Orthorhombic YFe2NiGa6 from first principles

The starting structure is that of CeNi3In6 (Pmmn), with the Ni on one of its sites replaced by Fe, Ce replaced by Y, and In replaced by Ga.

Method
VASP relaxed the atoms and the lattice in PBE, with PBE PAW potentials (Fe_pv, Ni_pv, Ga_d, Y_sv), a 520 eV cutoff, Gaussian smearing of 0.1 eV and 7×4×3 k-points along the computed cell's own vectors. The spins are collinear and spin–orbit coupling is left out, so no moment has an orbital part. An atom's moment is the part within a sphere round it, so the atoms' moments needn't add up to the cell's. In a test, such moments on V to Ni lay typically 0.2 to 0.4 μB from measured ordered moments. In a test, a search of spin orders like the one below ended with antiparallel spins for three in four known antiferromagnets, and with parallel ones for seven in eight ferromagnets.

Computing times, on virtual CPUs of a shared server
Method | k-points | Work | Runs | Total CPU time
PBE (VASP) | 7×4×3 | 1 cell of 20 atoms, relaxed | 5 | 15 h
A total includes any relaxation, mostly from another method's geometry, and further runs for band edges, spin states, other properties or references, whose cells and meshes can differ.

The PBE formation energy is against the pure elements, each relaxed by the same method, and has no fitted corrections. In a test on known compounds, such values lay typically 0.05 eV per atom from measured enthalpies, and over 0.18 in one case of ten. It doesn't show whether the crystal is stable against other compounds.

Results
Property | Method and value
Net spin moment of the 20-atom cell | PBE gives 6.85 μB
Formation energy | PBE gives −0.362 eV/atom
Volume | PBE gives 16.02 Å³ per atom

In PBE the state given has parallel spins, and no gap or one of under 0.1 eV. Its spins started with sizes of 3 μB on Fe and 1.5 μB on Ni. The crystal was first relaxed from a start with parallel spins, and two other patterns of signs were then tried at that geometry. The first state is the one given. The nearest other had antiparallel spins that cancel, and lay 179 meV per atom of Fe above it. An order that wasn't tried may lie lower. The relaxation kept the symmetry of the atoms and their starting spins. Any distortions of under 0.02 Å were then averaged out.

Structure
The crystal is orthorhombic (Pmmn). Its 20-atom cell in extended XYZ format, in Å:
20
Lattice="4.0594 0 0 0 7.047 0 0 0 11.2009" pbc="T T T"
Fe 2.03 5.831 10.526
Fe 2.03 1.216 10.526
Fe 0 4.74 0.675
Fe 0 2.307 0.675
Ni 2.03 0 6.005
Ni 0 3.523 5.196
Ga 0 3.523 2.825
Ga 2.03 0 8.376
Ga 2.03 3.523 11.075
Ga 0 0 0.126
Ga 2.03 4.917 4.687
Ga 2.03 2.13 4.687
Ga 0 5.653 6.514
Ga 0 1.394 6.514
Ga 2.03 5.604 1.894
Ga 2.03 1.443 1.894
Ga 0 4.967 9.307
Ga 0 2.08 9.307
Y 2.03 3.523 7.616
Y 0 0 3.585

Spin moments in μB, in the same order of atoms:
PBE: 1.86 1.86 1.86 1.86 0.00 0.00 −0.03 −0.03 −0.06 −0.06 0.00 0.00 0.00 0.00 −0.04 −0.04 −0.04 −0.04 −0.06 −0.06